Relaxed structures: HfMoCo2Si2

Biaxial strain was applied to HfMoCo2Si2 in the (001) plane. Positive strain is tensile. Indices refer to the conventional cell of the ordered crystal (Pmc21). The atoms and the rest of the lattice relaxed, so that the only stress is the imposed one.

HfMoCo2Si2 (Pmc21), -1.5% biaxial strain in the (001) plane, relaxed in PBE (VASP):
{"group": "Pmc2_1", "cell": {"a": 3.632, "b": 6.942, "c": 6.295}, "sites": [["Co", "2a", 0, 0.1859, 0.1388], ["Co", "2b", 0.5, 0.3136, 0.8566], ["Hf", "2a", 0, 0.4279, 0.5208], ["Mo", "2b", 0.5, 0.0667, 0.4816], ["Si", "2a", 0, 0.1218, 0.7773], ["Si", "2b", 0.5, 0.3539, 0.225]]}

HfMoCo2Si2 (Pmc21), -0.75% biaxial strain in the (001) plane, relaxed in PBE (VASP):
{"group": "Pmc2_1", "cell": {"a": 3.66, "b": 6.995, "c": 6.255}, "sites": [["Co", "2a", 0, 0.1863, 0.1396], ["Co", "2b", 0.5, 0.3135, 0.8557], ["Hf", "2a", 0, 0.4283, 0.5217], ["Mo", "2b", 0.5, 0.0659, 0.4811], ["Si", "2a", 0, 0.1214, 0.7769], ["Si", "2b", 0.5, 0.3532, 0.225]]}

HfMoCo2Si2 (Pmc21), +0.75% biaxial strain in the (001) plane, relaxed in PBE (VASP):
{"group": "Pmc2_1", "cell": {"a": 3.715, "b": 7.101, "c": 6.179}, "sites": [["Co", "2a", 0, 0.1872, 0.1409], ["Co", "2b", 0.5, 0.3134, 0.8539], ["Hf", "2a", 0, 0.429, 0.5238], ["Mo", "2b", 0.5, 0.0642, 0.4802], ["Si", "2a", 0, 0.1204, 0.7762], ["Si", "2b", 0.5, 0.3517, 0.2251]]}

HfMoCo2Si2 (Pmc21), +1.5% biaxial strain in the (001) plane, relaxed in PBE (VASP):
{"group": "Pmc2_1", "cell": {"a": 3.743, "b": 7.154, "c": 6.142}, "sites": [["Co", "2a", 0, 0.1877, 0.1416], ["Co", "2b", 0.5, 0.3133, 0.8528], ["Hf", "2a", 0, 0.4292, 0.525], ["Mo", "2b", 0.5, 0.0634, 0.4797], ["Si", "2a", 0, 0.1197, 0.7757], ["Si", "2b", 0.5, 0.351, 0.2252]]}

HfMoCo2Si2 (Pmc21), +1.5% biaxial strain in the (001) plane, other dimensions held, relaxed in PBE (VASP):
{"group": "Pmc2_1", "cell": {"a": 3.743, "b": 7.154, "c": 6.217}, "sites": [["Co", "2a", 0, 0.1872, 0.1407], ["Co", "2b", 0.5, 0.3132, 0.854], ["Hf", "2a", 0, 0.4292, 0.524], ["Mo", "2b", 0.5, 0.0639, 0.4801], ["Si", "2a", 0, 0.1202, 0.7761], ["Si", "2b", 0.5, 0.351, 0.225]]}
